Monoclinic GaTe2AsO8 from first principles

GaTe2AsO8 was built from GaTe2VO8 (P21/c) by replacing V by As.

We optimised the atoms and lattice with plane-wave HSE06+D3 in VASP, keeping the symmetry. We then ran r2SCAN (our DFT code) on the result. For comparison we relaxed it with r2SCAN+D3(BJ) (our DFT code).

Computing times, on virtual CPUs of a shared AMD EPYC server
Method | k-points | One run
HSE06+D3 (VASP) | 2×3×1 | not given
r2SCAN+D3(BJ) (our DFT code) | 3×4×1 | 1.7 min on 2 CPUs
r2SCAN (our DFT code) | 3×4×1 | 46 s on 2 CPUs
DD-RSH-CAM (our DFT code) | 2×2×1 | 1.7 min on 2 CPUs
One run is the wall time to compute the 48-atom cell from scratch, at fixed geometry with those k-points, plus any analysis of its bands, orbitals and charges, which differs between methods. One run of DD-RSH-CAM (our DFT code) leaves out the run for its permittivity. Semilocal runs correct the energies, forces and stresses of HSE06+D3 (VASP) for a coarse k-mesh, and a single run's time leaves them out.

Spin-orbit coupling is left out of the properties listed below, though the crystal holds Te. HSE06+D3 (VASP): In tests on layered crystals, this functional mostly had a layer's own lattice within 1%, but put the layers 2 to 3% too far apart. The HSE06+D3 k-mesh is coarse, which can put its gap about 0.05 eV off.

data_GaTe2AsO8
_symmetry_space_group_name_H-M 'P21/c'
_symmetry_Int_Tables_number 14
_cell_length_a 7.89
_cell_length_b 4.902
_cell_length_c 17.249
_cell_angle_alpha 90
_cell_angle_beta 113.21
_cell_angle_gamma 90
loop_
_atom_site_label
_atom_site_fract_x
_atom_site_fract_y
_atom_site_fract_z
O1 0.2413 0.053 0.2135
O2 0.0358 0.3991 0.0726
O3 0.7752 0.4305 0.1329
O4 0.1083 0.5597 0.2542
O5 0.098 0.4261 0.4103
O6 0.6388 0.0797 0.3212
O7 0.3376 0.3929 0.0286
O8 0.457 0.3734 0.4138
As1 0.2823 0.2266 0.4263
Ga1 0.0124 0.2269 0.1725
Te1 0.662 0.246 0.2205
Te2 0.2028 0.6617 0.064

Band gap (eV): HSE06+D3 gives 4.58, r2SCAN+D3(BJ) gives 3.63, r2SCAN gives 3.71
Formation energy (eV/atom): r2SCAN+D3(BJ) gives −1.387
Volume per atom (Å³): HSE06+D3 gives 12.77, r2SCAN+D3(BJ) gives 12.64
Harmonic-mean electron mass (m_e): r2SCAN+D3(BJ) gives 0.898, r2SCAN gives 0.905

In HSE06+D3 the gap is direct; the valence edge is mainly O p; the conduction edge is mainly Te p and O p. BEEF-vdW in the program VASP disagrees on the volume per atom, giving 13.84 Å³.